Computed properties of Mn4NbGa3 (I4/mmm)

Mn4NbGa3 was built from Ti4NbGa3 (I4/mmm) by replacing Ti by Zr, then replacing Zr by Mn.

How was it computed?
VASP relaxed the cell in r2SCAN, with PBE PAW potentials (Mn_pv, Ga_d, Nb_sv), a 500 eV cutoff, Gaussian smearing of 0.1 eV. A copy was also relaxed with PBEsol (VASP) and the machine-learned potential PET-OMat-S.

Computing times, on virtual CPUs of a shared Intel Xeon server
Method | k-points | One run
r2SCAN (VASP) | 8×8×8 | not given
r2SCAN (GPAW) | 8×8×8 | 11 min on 8 CPUs
PBEsol (VASP) | 8×8×8 | not given
SCAN (VASP) | 8×8×8 | not given
MS1 (VASP) | 8×8×8 | not given
PET-OMat-S | n/a | under 1 s on 1 CPU
One run is the wall time to compute the 8-atom cell from scratch, at fixed geometry with those k-points, plus any analysis of its bands, orbitals and charges, which differs between methods.

r2SCAN tends to overstate a metal's moments. The formation energy's elemental references include antiferromagnetic fcc Mn. The spins were started parallel, and another order may lie lower.

Where are the atoms?
The crystal is tetragonal (I4/mmm). Its primitive cell in JSON:
{"lattice_angstrom": [[0.0, -4.357, 0.0], [-4.357, 0.0, 0.0], [2.1785, -2.1785, -6.1593]], "species": ["Mn", "Mn", "Mn", "Mn", "Ga", "Ga", "Ga", "Nb"], "fractional": [[0.6272, 0.8728, 0.7457], [0.3728, 0.1272, 0.2543], [0.1272, 0.3728, 0.7457], [0.8728, 0.6272, 0.2543], [0.5, 0.5, 0.0], [0.2444, 0.7556, 0.5113], [0.7556, 0.2444, 0.4887], [0.0, 0.0, 0.0]]}

What is known of its stability?
At 0 K, PET-OMat-S finds no imaginary vibration in a supercell of 64 atoms.

What does the calculation predict?
Property | r2SCAN | PBEsol | PET-OMat-S
Formation energy (eV/atom) | −0.221 | −0.172 | −0.143
Spin moment per atom (μB) | 1.51 | 0.70 | n/a
Volume per atom (Å³) | 14.62 | 12.65 | 13.42
Bulk modulus (GPa) | n/a | n/a | 145

It has no band gap in r2SCAN, and the states at the Fermi level are mainly Mn d.